Crystal record: Si5C2Ge3 (R3m)

The starting structure is that of SiGe (F-43m), with 2/5 of the Ge replaced by C in one ordered arrangement.

We optimised the atoms and lattice with plane-wave r2SCAN, keeping the symmetry. For comparison we relaxed it with the hybrid HSE06.

Computing times, on virtual CPUs of a shared AMD EPYC server
Method | k-points | One run
r2SCAN | 10×10×10 | 2.6 min on 1 CPU
r2SCAN+SOC | 10×10×10 | 2.5 min on 2 CPUs
HSE06 | 10×10×10 | 68 s on 16 CPUs
HSE12s | 10×10×10 | 52 s on 16 CPUs
One run is the wall time to compute the 10-atom cell from scratch, at fixed geometry with those k-points, plus any analysis of its bands, orbitals and charges, which differs between methods.

The formation energy's elemental references include diamond-cubic C. HSE06 tends to make a metal's bands too wide and its moments too large, so a GGA is often nearer to measurement.

data_Si5C2Ge3
_symmetry_space_group_name_H-M 'R3m'
_symmetry_Int_Tables_number 160
_cell_length_a 3.579
_cell_length_b 3.579
_cell_length_c 44.805
_cell_angle_alpha 90
_cell_angle_beta 90
_cell_angle_gamma 120
loop_
_atom_site_label
_atom_site_fract_x
_atom_site_fract_y
_atom_site_fract_z
C1 0 0 0.349
C2 0 0 0.5528
Si1 0 0 0.0032
Si2 0 0 0.3914
Si3 0 0 0.7994
Si4 0 0 0.2073
Si5 0 0 0.5954
Ge1 0 0 0.7467
Ge2 0 0 0.1543
Ge3 0 0 0.9505

Property | r2SCAN | HSE06
Formation energy (eV/atom) | 0.341 | 0.383
Volume per atom (Å³) | 16.57 | 16.55

It has no band gap in r2SCAN, and the states at the Fermi level are mainly Si p and Ge p. It has none in HSE06 or HSE12s either. The tight-binding model GFN1-xTB disagrees on the volume per atom, giving 17.94 Å³.

At 0 K, r2SCAN finds no imaginary vibration at the zone centre. In r2SCAN it is unstable against its elements.